Relaxed structures: YTe3

Shear strain was applied to YTe3 between [010] and [001]. The strain is the decrease of the right angle between them, in hundredths of a radian. Only the atoms relaxed in the strained cells.

YTe3 (Cmcm), relaxed in PBE+D3(BJ) (GPAW):
{"group": "Cmcm", "cell": {"a": 4.29, "b": 25.192, "c": 4.261}, "sites": [["Te", "4c", 0, 0.0707, 0.75], ["Te", "4c", 0, 0.2944, 0.25], ["Te", "4c", 0, 0.4291, 0.75], ["Y", "4c", 0, 0.169, 0.25]]}

YTe3 (Cmcm), +1.5% shear strain between [010] and [001], relaxed in PBE+D3(BJ) (GPAW):
{"group": "C2/m", "cell": {"a": 25.187, "b": 4.289, "c": 4.262, "beta": 90.86}, "sites": [["Te", "4i", 0.0707, 0, 0.7429], ["Te", "4i", 0.0709, 0.5, 0.2429], ["Te", "4i", 0.2056, 0.5, 0.7486], ["Y", "4i", 0.169, 0, 0.2467]]}

YTe3 (Cmcm), +3% shear strain between [010] and [001], relaxed in PBE+D3(BJ) (GPAW):
{"group": "C2/m", "cell": {"a": 25.189, "b": 4.289, "c": 4.262, "beta": 91.72}, "sites": [["Te", "4i", 0.0707, 0, 0.7356], ["Te", "4i", 0.071, 0.5, 0.2356], ["Te", "4i", 0.2056, 0.5, 0.7472], ["Y", "4i", 0.1691, 0, 0.2433]]}

YTe3 (Cmcm), +4.5% shear strain between [010] and [001], relaxed in PBE+D3(BJ) (GPAW):
{"group": "C2/m", "cell": {"a": 25.192, "b": 4.289, "c": 4.263, "beta": 92.58}, "sites": [["Te", "4i", 0.0709, 0, 0.7279], ["Te", "4i", 0.0712, 0.5, 0.2279], ["Te", "4i", 0.2056, 0.5, 0.7457], ["Y", "4i", 0.1692, 0, 0.2399]]}
